Ag2ClF2 (Fddd)

The starting structure is a calculated one from the Alexandria database (agm005818230).

Structure relaxed by r2SCAN in our DFT code. Also run on that structure: the hybrid HSE06 (our DFT code). Relaxed separately: PBEsol (our DFT code) and the machine-learned potential SevenNet-l3i5.

Computing times, on virtual CPUs of a shared Intel Xeon server
Method | k-points | One run
r2SCAN (our DFT code) | 6×6×6 | 2.3 min on 1 CPU
r2SCAN (VASP) | 6×6×6 | not given
PBEsol (our DFT code) | 6×6×6 | 70 s on 1 CPU
MS-PBEl (VASP) | 6×6×6 | not given
r2SCAN+D3(BJ)-ATM (our DFT code) | 6×6×6 | 2.1 min on 2 CPUs
HSE06 (our DFT code) | 6×6×6 | 1.8 min on 6 CPUs
SevenNet-l3i5 | n/a | under 1 s on 1 CPU
One run is the wall time to compute the 10-atom cell from scratch, at fixed geometry with those k-points, plus any analysis of its bands, orbitals and charges, which differs between methods.

HSE06 tends to make a metal's bands too wide and its moments too large, so a GGA is often nearer to measurement. The density of states is a broadened average over interpolated bands, and can be 20% or more from the value at the Fermi level itself.

The crystal is orthorhombic, Fddd (No. 70, origin choice 1), with a = 7.763 Å, b = 9.013 Å, c = 9.618 Å. Its sites are F 16g (0, 0, 0.142); Cl 8b (0, 0, 1/2); Ag 16f (0, 0.225, 0).

At 0 K, PBEsol finds it unstable, with imaginary vibration at the zone centre (down to 32i cm⁻¹).

Property | r2SCAN | HSE06 | PBEsol | SevenNet-l3i5
Formation energy (eV/atom) | −1.037 | n/a | −0.822 | −0.883
Volume per atom (Å³) | 16.82 | n/a | 16.45 | 18.01
Density of states at E_F (states/eV per atom) | 0.62 | 0.44 | 0.61 | n/a
Highest phonon at Γ (cm⁻¹) | n/a | n/a | 357 | 303

It has no band gap in r2SCAN, and the states at the Fermi level are mainly Ag d and F p. It has none in HSE06 either.